Relaxed structures: SrAg4

One point defect at a time was put into SrAg4: Ag vacancy (8-fold site); Ag vacancy (5-fold site). The perfect cell has 25 atoms. Its lattice was held, and the atoms relaxed.

SrAg4 (I4/mmm), relaxed in r2SCAN+SOC:
{"group": "I4/mmm", "cell": {"a": 4.381, "c": 12.086}, "sites": [["Ag", "4d", 0, 0.5, 0.25], ["Ag", "4e", 0, 0, 0.3893], ["Sr", "2a", 0, 0, 0]]}

A neutral Ag vacancy (8-fold site) in SrAg4 (I4/mmm), 25-atom cell, relaxed in r2SCAN:
{"group": "I-4", "cell": {"a": 9.795, "c": 12.102}, "sites": [["Ag", "2b", 0, 0, 0.5], ["Ag", "4f", 0, 0.5, 0.6361], ["Ag", "8g", 0.0733, 0.1415, 0.0891], ["Ag", "8g", 0.0868, 0.1812, 0.3323], ["Ag", "8g", 0.11, 0.7106, 0.4958], ["Ag", "8g", 0.122, 0.6703, 0.0146], ["Sr", "2c", 0, 0.5, 0.25], ["Sr", "8g", 0.1116, 0.2134, 0.7548]]}

A neutral Ag vacancy (8-fold site) in SrAg4 (I4/mmm), 25-atom cell, relaxed in PBEsol:
{"group": "I-4", "cell": {"a": 9.57, "c": 12.179}, "sites": [["Ag", "2b", 0, 0, 0.5], ["Ag", "4f", 0, 0.5, 0.6381], ["Ag", "8g", 0.0752, 0.1359, 0.0923], ["Ag", "8g", 0.0873, 0.1799, 0.3335], ["Ag", "8g", 0.1139, 0.7084, 0.4949], ["Ag", "8g", 0.1155, 0.668, 0.0174], ["Sr", "2c", 0, 0.5, 0.25], ["Sr", "8g", 0.1151, 0.2146, 0.751]]}

A neutral Ag vacancy (8-fold site) in SrAg4 (I4/mmm), 25-atom cell, relaxed in r2SCAN+SOC:
{"group": "I-4", "cell": {"a": 9.795, "c": 12.086}, "sites": [["Ag", "2b", 0, 0, 0.5], ["Ag", "4f", 0, 0.5, 0.636], ["Ag", "8g", 0.0733, 0.1419, 0.0889], ["Ag", "8g", 0.0867, 0.1811, 0.3321], ["Ag", "8g", 0.1098, 0.711, 0.4958], ["Ag", "8g", 0.1224, 0.6702, 0.0145], ["Sr", "2c", 0, 0.5, 0.25], ["Sr", "8g", 0.1114, 0.2134, 0.7552]]}

A neutral Ag vacancy (5-fold site) in SrAg4 (I4/mmm), 25-atom cell, relaxed in r2SCAN:
{"group": "I4", "cell": {"a": 9.795, "c": 12.102}, "sites": [["Ag", "2a", 0, 0, 0.8021], ["Ag", "4b", 0, 0.5, 0.1495], ["Ag", "8c", 0.0918, 0.1865, 0.1424], ["Ag", "8c", 0.0949, 0.1967, 0.6531], ["Ag", "8c", 0.1006, 0.7027, 0.2874], ["Ag", "8c", 0.1046, 0.7007, 0.512], ["Sr", "2a", 0, 0, 0.4003], ["Sr", "8c", 0.1008, 0.6982, 0.9023]]}

A neutral Ag vacancy (5-fold site) in SrAg4 (I4/mmm), 25-atom cell, relaxed in PBEsol:
{"group": "I4", "cell": {"a": 9.57, "c": 12.179}, "sites": [["Ag", "2a", 0, 0, 0.8004], ["Ag", "4b", 0, 0.5, 0.1494], ["Ag", "8c", 0.094, 0.1886, 0.1425], ["Ag", "8c", 0.0978, 0.1978, 0.6531], ["Ag", "8c", 0.0991, 0.703, 0.2893], ["Ag", "8c", 0.102, 0.7012, 0.51], ["Sr", "2a", 0, 0, 0.3997], ["Sr", "8c", 0.1, 0.6997, 0.9031]]}

A neutral Ag vacancy (5-fold site) in SrAg4 (I4/mmm), 25-atom cell, relaxed in r2SCAN+SOC:
{"group": "I4", "cell": {"a": 9.795, "c": 12.086}, "sites": [["Ag", "2a", 0, 0, 0.8027], ["Ag", "4b", 0, 0.5, 0.1495], ["Ag", "8c", 0.0914, 0.1863, 0.1423], ["Ag", "8c", 0.0945, 0.1964, 0.6532], ["Ag", "8c", 0.1008, 0.7028, 0.2873], ["Ag", "8c", 0.1048, 0.7007, 0.5121], ["Sr", "2a", 0, 0, 0.4003], ["Sr", "8c", 0.1008, 0.698, 0.9023]]}
